Relaxed structures: WMo2TaO8

Shear strain was applied to WMo2TaO8 between [100] and [001]. The strain is the decrease of the right angle between them, in hundredths of a radian. Indices refer to the conventional cell of the ordered crystal (P2/m). Only the atoms relaxed in the strained cells.

WMo2TaO8 (P2/m), +1.12% shear strain between [100] and [001], relaxed in r2SCAN (VASP):
{"group": "P2/m", "cell": {"a": 4.944, "b": 2.769, "c": 9.866, "beta": 90.66}, "sites": [["Mo", "2m", 0.4988, 0, 0.2482], ["O", "2m", 0.2078, 0, 0.6083], ["O", "2m", 0.2169, 0, 0.1064], ["O", "2n", 0.2769, 0.5, 0.8603], ["O", "2n", 0.2895, 0.5, 0.3589], ["Ta", "1f", 0, 0.5, 0.5], ["W", "1b", 0, 0.5, 0]]}

WMo2TaO8 (P2/m), +1.12% shear strain between [100] and [001], relaxed in PBEsol (VASP):
{"group": "P2/m", "cell": {"a": 4.93, "b": 2.748, "c": 9.854, "beta": 90.63}, "sites": [["Mo", "2m", 0.4995, 0, 0.2482], ["O", "2m", 0.2118, 0, 0.6086], ["O", "2m", 0.2172, 0, 0.1065], ["O", "2n", 0.2786, 0.5, 0.8598], ["O", "2n", 0.2886, 0.5, 0.3572], ["Ta", "1f", 0, 0.5, 0.5], ["W", "1b", 0, 0.5, 0]]}

WMo2TaO8 (P2/m), +2.25% shear strain between [100] and [001], relaxed in r2SCAN (VASP):
{"group": "P2/m", "cell": {"a": 4.944, "b": 2.769, "c": 9.867, "beta": 91.31}, "sites": [["Mo", "2m", 0.499, 0, 0.2482], ["O", "2m", 0.2078, 0, 0.6082], ["O", "2m", 0.2169, 0, 0.1064], ["O", "2n", 0.2766, 0.5, 0.8605], ["O", "2n", 0.289, 0.5, 0.3588], ["Ta", "1f", 0, 0.5, 0.5], ["W", "1b", 0, 0.5, 0]]}

WMo2TaO8 (P2/m), +2.25% shear strain between [100] and [001], relaxed in PBEsol (VASP):
{"group": "P2/m", "cell": {"a": 4.93, "b": 2.748, "c": 9.854, "beta": 91.28}, "sites": [["Mo", "2m", 0.4997, 0, 0.2482], ["O", "2m", 0.2116, 0, 0.6085], ["O", "2m", 0.2174, 0, 0.1064], ["O", "2n", 0.2781, 0.5, 0.8599], ["O", "2n", 0.2885, 0.5, 0.3572], ["Ta", "1f", 0, 0.5, 0.5], ["W", "1b", 0, 0.5, 0]]}

WMo2TaO8 (P2/m), +3.38% shear strain between [100] and [001], relaxed in r2SCAN (VASP):
{"group": "P2/m", "cell": {"a": 4.944, "b": 2.769, "c": 9.868, "beta": 91.96}, "sites": [["Mo", "2m", 0.4992, 0, 0.2482], ["O", "2m", 0.208, 0, 0.6081], ["O", "2m", 0.217, 0, 0.1063], ["O", "2n", 0.2762, 0.5, 0.8607], ["O", "2n", 0.2885, 0.5, 0.3587], ["Ta", "1f", 0, 0.5, 0.5], ["W", "1b", 0, 0.5, 0]]}

WMo2TaO8 (P2/m), +3.38% shear strain between [100] and [001], relaxed in PBEsol (VASP):
{"group": "P2/m", "cell": {"a": 4.93, "b": 2.748, "c": 9.855, "beta": 91.93}, "sites": [["Mo", "2m", 0.4999, 0, 0.2482], ["O", "2m", 0.2111, 0, 0.6086], ["O", "2m", 0.2172, 0, 0.1065], ["O", "2n", 0.278, 0.5, 0.8601], ["O", "2n", 0.2886, 0.5, 0.3573], ["Ta", "1f", 0, 0.5, 0.5], ["W", "1b", 0, 0.5, 0]]}
